Relaxed structures: In8WSSe6

Hydrostatic pressure was applied to In8WSSe6. The atoms and the lattice relaxed at each pressure.

In8WSSe6 (P3m1), at 0.5 GPa, relaxed in r2SCAN+rVV10:
{"group": "P3m1", "cell": {"a": 3.955, "c": 32.548}, "sites": [["In", "1a", 0, 0, 0.0938], ["In", "1a", 0, 0, 0.1793], ["In", "1a", 0, 0, 0.5762], ["In", "1a", 0, 0, 0.6615], ["In", "1b", "1/3", "2/3", 0.3251], ["In", "1b", "1/3", "2/3", 0.4109], ["In", "1b", "1/3", "2/3", 0.8355], ["In", "1b", "1/3", "2/3", 0.9208], ["S", "1a", 0, 0, 0.4449], ["Se", "1a", 0, 0, 0.2666], ["Se", "1a", 0, 0, 0.7954], ["Se", "1a", 0, 0, 0.9605], ["Se", "1b", "1/3", "2/3", 0.0535], ["Se", "1b", "1/3", "2/3", 0.5362], ["Se", "1b", "1/3", "2/3", 0.7012], ["W", "1b", "1/3", "2/3", 0.2385]]}

In8WSSe6 (P3m1), at 0.5 GPa, relaxed in rVV10:
{"group": "P3m1", "cell": {"a": 4.04, "c": 32.763}, "sites": [["In", "1a", 0, 0, 0.0912], ["In", "1a", 0, 0, 0.178], ["In", "1a", 0, 0, 0.5766], ["In", "1a", 0, 0, 0.6628], ["In", "1b", "1/3", "2/3", 0.3262], ["In", "1b", "1/3", "2/3", 0.414], ["In", "1b", "1/3", "2/3", 0.8343], ["In", "1b", "1/3", "2/3", 0.9205], ["S", "1a", 0, 0, 0.4481], ["Se", "1a", 0, 0, 0.2665], ["Se", "1a", 0, 0, 0.7938], ["Se", "1a", 0, 0, 0.9607], ["Se", "1b", "1/3", "2/3", 0.0504], ["Se", "1b", "1/3", "2/3", 0.5363], ["Se", "1b", "1/3", "2/3", 0.703], ["W", "1b", "1/3", "2/3", 0.2373]]}

In8WSSe6 (P3m1), at 1 GPa, relaxed in r2SCAN+rVV10:
{"group": "P3m1", "cell": {"a": 3.941, "c": 32.344}, "sites": [["In", "1a", 0, 0, 0.0931], ["In", "1a", 0, 0, 0.1789], ["In", "1a", 0, 0, 0.5763], ["In", "1a", 0, 0, 0.6618], ["In", "1b", "1/3", "2/3", 0.3255], ["In", "1b", "1/3", "2/3", 0.4116], ["In", "1b", "1/3", "2/3", 0.8351], ["In", "1b", "1/3", "2/3", 0.9207], ["S", "1a", 0, 0, 0.4459], ["Se", "1a", 0, 0, 0.2669], ["Se", "1a", 0, 0, 0.7946], ["Se", "1a", 0, 0, 0.9608], ["Se", "1b", "1/3", "2/3", 0.0525], ["Se", "1b", "1/3", "2/3", 0.5359], ["Se", "1b", "1/3", "2/3", 0.7019], ["W", "1b", "1/3", "2/3", 0.2384]]}

In8WSSe6 (P3m1), at 1 GPa, relaxed in rVV10:
{"group": "P3m1", "cell": {"a": 4.023, "c": 32.578}, "sites": [["In", "1a", 0, 0, 0.0907], ["In", "1a", 0, 0, 0.1776], ["In", "1a", 0, 0, 0.5767], ["In", "1a", 0, 0, 0.663], ["In", "1b", "1/3", "2/3", 0.3267], ["In", "1b", "1/3", "2/3", 0.4145], ["In", "1b", "1/3", "2/3", 0.8341], ["In", "1b", "1/3", "2/3", 0.9205], ["S", "1a", 0, 0, 0.449], ["Se", "1a", 0, 0, 0.2669], ["Se", "1a", 0, 0, 0.7932], ["Se", "1a", 0, 0, 0.961], ["Se", "1b", "1/3", "2/3", 0.0495], ["Se", "1b", "1/3", "2/3", 0.5359], ["Se", "1b", "1/3", "2/3", 0.7036], ["W", "1b", "1/3", "2/3", 0.2372]]}

In8WSSe6 (P3m1), at 1.5 GPa, relaxed in r2SCAN+rVV10:
{"group": "P3m1", "cell": {"a": 3.927, "c": 32.178}, "sites": [["In", "1a", 0, 0, 0.0926], ["In", "1a", 0, 0, 0.1785], ["In", "1a", 0, 0, 0.5763], ["In", "1a", 0, 0, 0.6621], ["In", "1b", "1/3", "2/3", 0.3259], ["In", "1b", "1/3", "2/3", 0.4121], ["In", "1b", "1/3", "2/3", 0.8348], ["In", "1b", "1/3", "2/3", 0.9206], ["S", "1a", 0, 0, 0.4467], ["Se", "1a", 0, 0, 0.2672], ["Se", "1a", 0, 0, 0.794], ["Se", "1a", 0, 0, 0.961], ["Se", "1b", "1/3", "2/3", 0.0516], ["Se", "1b", "1/3", "2/3", 0.5356], ["Se", "1b", "1/3", "2/3", 0.7025], ["W", "1b", "1/3", "2/3", 0.2383]]}

In8WSSe6 (P3m1), at 1.5 GPa, relaxed in rVV10:
{"group": "P3m1", "cell": {"a": 4.006, "c": 32.433}, "sites": [["In", "1a", 0, 0, 0.0903], ["In", "1a", 0, 0, 0.1773], ["In", "1a", 0, 0, 0.5767], ["In", "1a", 0, 0, 0.6632], ["In", "1b", "1/3", "2/3", 0.327], ["In", "1b", "1/3", "2/3", 0.4148], ["In", "1b", "1/3", "2/3", 0.8339], ["In", "1b", "1/3", "2/3", 0.9204], ["S", "1a", 0, 0, 0.4496], ["Se", "1a", 0, 0, 0.2672], ["Se", "1a", 0, 0, 0.7927], ["Se", "1a", 0, 0, 0.9613], ["Se", "1b", "1/3", "2/3", 0.0488], ["Se", "1b", "1/3", "2/3", 0.5357], ["Se", "1b", "1/3", "2/3", 0.7041], ["W", "1b", "1/3", "2/3", 0.237]]}
